Relaxed structures: Pt19AuHg4P4

A second Au atom was put on Pt sites at different distances from the first, in Au-doped Pt5HgP. All runs used one cell of 28 atoms, in which the atoms and the lattice relaxed.

Pt19AuHg4P4 (I4/mmm), relaxed in r2SCAN:
{"group": "I4/mmm", "cell": {"a": 7.893, "c": 14.367}, "sites": [["Au", "2a", 0, 0, 0], ["Hg", "8h", 0.2479, 0.2479, 0.5], ["P", "4d", 0, 0.5, 0.25], ["P", "4e", 0, 0, 0.2496], ["Pt", "2b", 0, 0, 0.5], ["Pt", "4c", 0, 0.5, 0], ["Pt", "16n", 0, 0.2497, 0.3484], ["Pt", "16n", 0, 0.2511, 0.1515]]}

Pt19AuHg4P4 (I4/mmm), relaxed in PBEsol:
{"group": "I4/mmm", "cell": {"a": 7.861, "c": 14.221}, "sites": [["Au", "2a", 0, 0, 0], ["Hg", "8h", 0.2482, 0.2482, 0.5], ["P", "4d", 0, 0.5, 0.25], ["P", "4e", 0, 0, 0.2495], ["Pt", "2b", 0, 0, 0.5], ["Pt", "4c", 0, 0.5, 0], ["Pt", "16n", 0, 0.2496, 0.349], ["Pt", "16n", 0, 0.2512, 0.1509]]}

Pt9AuHg2P2 (Cm), close pair, relaxed in r2SCAN:
{"group": "Cm", "cell": {"a": 16.442, "b": 7.827, "c": 8.01, "beta": 119.07}, "sites": [["Au", "2a", 0.0013, 0, 0.0048], ["Au", "2a", 0.3564, 0.5, 0.6081], ["Hg", "4b", 0, 0.2545, 0.2521], ["Hg", "4b", 0.0016, 0.2543, 0.7493], ["P", "2a", 0.246, 0.5, 0.2358], ["P", "2a", 0.2471, 0.5, 0.7571], ["P", "2a", 0.25, 0, 0.7498], ["P", "2a", 0.25, 0, 0.2507], ["Pt", "2a", 0.0009, 0, 0.4979], ["Pt", "2a", 0.1493, 0.5, 0.9007], ["Pt", "2a", 0.1514, 0, 0.8971], ["Pt", "2a", 0.1526, 0, 0.4063], ["Pt", "2a", 0.1567, 0.5, 0.4042], ["Pt", "2a", 0.3468, 0, 0.1003], ["Pt", "2a", 0.3483, 0, 0.5954], ["Pt", "2a", 0.3487, 0.5, 0.0977], ["Pt", "2a", 0.4985, 0, 0.4976], ["Pt", "2a", 0.4987, 0, 0.9998], ["Pt", "4b", 0.1506, 0.2523, 0.6485], ["Pt", "4b", 0.1506, 0.2474, 0.1519], ["Pt", "4b", 0.3478, 0.2547, 0.3473], ["Pt", "4b", 0.348, 0.2486, 0.8493]]}

Pt9AuHg2P2 (Cm), close pair, relaxed in PBEsol:
{"group": "Cm", "cell": {"a": 16.29, "b": 7.811, "c": 7.957, "beta": 119.17}, "sites": [["Au", "2a", 0.0011, 0, 0.0038], ["Au", "2a", 0.3554, 0.5, 0.6048], ["Hg", "4b", 0, 0.2536, 0.2519], ["Hg", "4b", 0.0013, 0.2538, 0.7492], ["P", "2a", 0.2465, 0.5, 0.2375], ["P", "2a", 0.2474, 0.5, 0.7561], ["P", "2a", 0.2497, 0, 0.2501], ["P", "2a", 0.2503, 0, 0.7502], ["Pt", "2a", 0.0008, 0, 0.4983], ["Pt", "2a", 0.1489, 0.5, 0.8989], ["Pt", "2a", 0.1508, 0, 0.8989], ["Pt", "2a", 0.152, 0, 0.4038], ["Pt", "2a", 0.155, 0.5, 0.4047], ["Pt", "2a", 0.3477, 0, 0.0986], ["Pt", "2a", 0.349, 0, 0.5984], ["Pt", "2a", 0.3493, 0.5, 0.1003], ["Pt", "2a", 0.499, 0, 0.4977], ["Pt", "2a", 0.4991, 0, 0.0002], ["Pt", "4b", 0.1501, 0.2497, 0.1515], ["Pt", "4b", 0.1503, 0.2503, 0.6487], ["Pt", "4b", 0.3485, 0.252, 0.3478], ["Pt", "4b", 0.3487, 0.2508, 0.8498]]}

Pt9AuHg2P2 (Cmmm), middle pair, relaxed in r2SCAN:
{"group": "Cmmm", "cell": {"a": 7.92, "b": 14.349, "c": 3.957}, "sites": [["Au", "2a", 0, 0, 0], ["Hg", "4h", 0.2455, 0.5, 0.5], ["P", "4i", 0, 0.2495, 0], ["Pt", "2b", 0, 0.5, 0], ["Pt", "4j", 0, 0.1515, 0.5], ["Pt", "4j", 0, 0.3482, 0.5], ["Pt", "8p", 0.2485, 0.3482, 0]]}

Pt9AuHg2P2 (Cmmm), middle pair, relaxed in PBEsol:
{"group": "Cmmm", "cell": {"a": 7.887, "b": 14.209, "c": 3.939}, "sites": [["Au", "2a", 0, 0, 0], ["Hg", "4h", 0.2461, 0.5, 0.5], ["P", "4i", 0, 0.2494, 0], ["Pt", "2b", 0, 0.5, 0], ["Pt", "4j", 0, 0.1509, 0.5], ["Pt", "4j", 0, 0.3487, 0.5], ["Pt", "8p", 0.2484, 0.3488, 0]]}

Pt9AuHg2P2 (Cm), far pair, relaxed in r2SCAN:
{"group": "Cm", "cell": {"a": 16.449, "b": 7.831, "c": 8.003, "beta": 119.1}, "sites": [["Au", "2a", 0.0015, 0, 0.9996], ["Au", "2a", 0.1437, 0.5, 0.3937], ["Hg", "4b", 0.0001, 0.2511, 0.7481], ["Hg", "4b", 0.4982, 0.2507, 0.2507], ["P", "2a", 0.2495, 0, 0.2497], ["P", "2a", 0.2498, 0, 0.7496], ["P", "2a", 0.2538, 0.5, 0.2436], ["P", "2a", 0.2539, 0.5, 0.7635], ["Pt", "2a", 0.0012, 0, 0.5034], ["Pt", "2a", 0.1515, 0, 0.4031], ["Pt", "2a", 0.1517, 0.5, 0.9017], ["Pt", "2a", 0.1527, 0, 0.9013], ["Pt", "2a", 0.3434, 0.5, 0.5931], ["Pt", "2a", 0.3473, 0, 0.5963], ["Pt", "2a", 0.3481, 0, 0.0988], ["Pt", "2a", 0.3511, 0.5, 0.1012], ["Pt", "2a", 0.4988, 0, 0.5007], ["Pt", "2a", 0.499, 0, 0.9973], ["Pt", "4b", 0.1522, 0.253, 0.6532], ["Pt", "4b", 0.1523, 0.253, 0.1512], ["Pt", "4b", 0.3493, 0.2495, 0.351], ["Pt", "4b", 0.3494, 0.2478, 0.8474]]}

Pt9AuHg2P2 (Cm), far pair, relaxed in PBEsol:
{"group": "Cm", "cell": {"a": 16.297, "b": 7.813, "c": 7.953, "beta": 119.19}, "sites": [["Au", "2a", 0.3553, 0, 0.6051], ["Au", "2a", 0.4988, 0.5, 0.0006], ["Hg", "4b", 0.0015, 0.2495, 0.7493], ["Hg", "4b", 0.5, 0.2491, 0.2517], ["P", "2a", 0.2464, 0, 0.2377], ["P", "2a", 0.2466, 0, 0.7556], ["P", "2a", 0.2502, 0.5, 0.2504], ["P", "2a", 0.2507, 0.5, 0.7505], ["Pt", "2a", 0.0009, 0.5, 0.0026], ["Pt", "2a", 0.0011, 0.5, 0.4992], ["Pt", "2a", 0.1486, 0, 0.8981], ["Pt", "2a", 0.1512, 0.5, 0.9007], ["Pt", "2a", 0.1521, 0.5, 0.4029], ["Pt", "2a", 0.155, 0, 0.4057], ["Pt", "2a", 0.348, 0.5, 0.0993], ["Pt", "2a", 0.3491, 0, 0.0993], ["Pt", "2a", 0.3492, 0.5, 0.5978], ["Pt", "2a", 0.4992, 0.5, 0.4972], ["Pt", "4b", 0.1502, 0.2519, 0.1519], ["Pt", "4b", 0.1503, 0.2508, 0.6488], ["Pt", "4b", 0.3485, 0.247, 0.8494], ["Pt", "4b", 0.3485, 0.2474, 0.3476]]}
